Relaxed structures: Hf3Se4Te2

Hydrostatic pressure was applied to Hf3Se4Te2. The atoms and the lattice relaxed at each pressure.

Hf3Se4Te2 (C2/m), relaxed in r2SCAN+D3(BJ) (VASP):
{"group": "C2/m", "cell": {"a": 14.695, "b": 3.823, "c": 9.14, "beta": 106.91}, "sites": [["Hf", "2a", 0, 0, 0], ["Hf", "4i", 0.1629, 0.5, 0.3239], ["Se", "4i", 0.0239, 0.5, 0.8105], ["Se", "4i", 0.1867, 0, 0.1364], ["Te", "4i", 0.1341, 0, 0.5416]]}

Hf3Se4Te2 (C2/m), relaxed in rev-vdW-DF2 (VASP):
{"group": "C2/m", "cell": {"a": 14.587, "b": 3.796, "c": 9.112, "beta": 106.87}, "sites": [["Hf", "2a", 0, 0, 0], ["Hf", "4i", 0.1628, 0.5, 0.3233], ["Se", "4i", 0.0262, 0.5, 0.8084], ["Se", "4i", 0.1895, 0, 0.1343], ["Te", "4i", 0.132, 0, 0.5432]]}

Hf3Se4Te2 (C2/m), at 0.5 GPa, relaxed in r2SCAN+D3(BJ) (VASP):
{"group": "C2/m", "cell": {"a": 14.537, "b": 3.812, "c": 9.075, "beta": 106.42}, "sites": [["Hf", "2a", 0, 0, 0], ["Hf", "4i", 0.1631, 0.5, 0.3236], ["Se", "4i", 0.0249, 0.5, 0.8095], ["Se", "4i", 0.1881, 0, 0.1349], ["Te", "4i", 0.133, 0, 0.5422]]}

Hf3Se4Te2 (C2/m), at 0.5 GPa, relaxed in rev-vdW-DF2 (VASP):
{"group": "C2/m", "cell": {"a": 14.448, "b": 3.781, "c": 9.053, "beta": 106.49}, "sites": [["Hf", "2a", 0, 0, 0], ["Hf", "4i", 0.163, 0.5, 0.3229], ["Se", "4i", 0.0273, 0.5, 0.8075], ["Se", "4i", 0.1908, 0, 0.1328], ["Te", "4i", 0.1309, 0, 0.5438]]}

Hf3Se4Te2 (C2/m), at 1 GPa, relaxed in r2SCAN+D3(BJ) (VASP):
{"group": "C2/m", "cell": {"a": 14.411, "b": 3.801, "c": 9.021, "beta": 106.05}, "sites": [["Hf", "2a", 0, 0, 0], ["Hf", "4i", 0.1633, 0.5, 0.3233], ["Se", "4i", 0.0258, 0.5, 0.8087], ["Se", "4i", 0.1892, 0, 0.1336], ["Te", "4i", 0.1321, 0, 0.5426]]}

Hf3Se4Te2 (C2/m), at 1 GPa, relaxed in rev-vdW-DF2 (VASP):
{"group": "C2/m", "cell": {"a": 14.333, "b": 3.768, "c": 9.004, "beta": 106.19}, "sites": [["Hf", "2a", 0, 0, 0], ["Hf", "4i", 0.1631, 0.5, 0.3226], ["Se", "4i", 0.0282, 0.5, 0.8066], ["Se", "4i", 0.1919, 0, 0.1316], ["Te", "4i", 0.1301, 0, 0.5443]]}

Hf3Se4Te2 (C2/m), at 1.5 GPa, relaxed in r2SCAN+D3(BJ) (VASP):
{"group": "C2/m", "cell": {"a": 14.304, "b": 3.791, "c": 8.975, "beta": 105.76}, "sites": [["Hf", "2a", 0, 0, 0], ["Hf", "4i", 0.1635, 0.5, 0.323], ["Se", "4i", 0.0266, 0.5, 0.808], ["Se", "4i", 0.1902, 0, 0.1325], ["Te", "4i", 0.1313, 0, 0.543]]}

Hf3Se4Te2 (C2/m), at 1.5 GPa, relaxed in rev-vdW-DF2 (VASP):
{"group": "C2/m", "cell": {"a": 14.233, "b": 3.755, "c": 8.963, "beta": 105.96}, "sites": [["Hf", "2a", 0, 0, 0], ["Hf", "4i", 0.1631, 0.5, 0.3222], ["Se", "4i", 0.029, 0.5, 0.806], ["Se", "4i", 0.1929, 0, 0.1306], ["Te", "4i", 0.1293, 0, 0.5447]]}

Hf3Se4Te2 (C2/m), at 2 GPa, relaxed in r2SCAN+D3(BJ) (VASP):
{"group": "C2/m", "cell": {"a": 14.21, "b": 3.78, "c": 8.935, "beta": 105.52}, "sites": [["Hf", "2a", 0, 0, 0], ["Hf", "4i", 0.1636, 0.5, 0.3228], ["Se", "4i", 0.0273, 0.5, 0.8074], ["Se", "4i", 0.1911, 0, 0.1316], ["Te", "4i", 0.1306, 0, 0.5434]]}

Hf3Se4Te2 (C2/m), at 2 GPa, relaxed in rev-vdW-DF2 (VASP):
{"group": "C2/m", "cell": {"a": 14.145, "b": 3.743, "c": 8.926, "beta": 105.78}, "sites": [["Hf", "2a", 0, 0, 0], ["Hf", "4i", 0.1632, 0.5, 0.3219], ["Se", "4i", 0.0298, 0.5, 0.8054], ["Se", "4i", 0.1938, 0, 0.1296], ["Te", "4i", 0.1287, 0, 0.545]]}
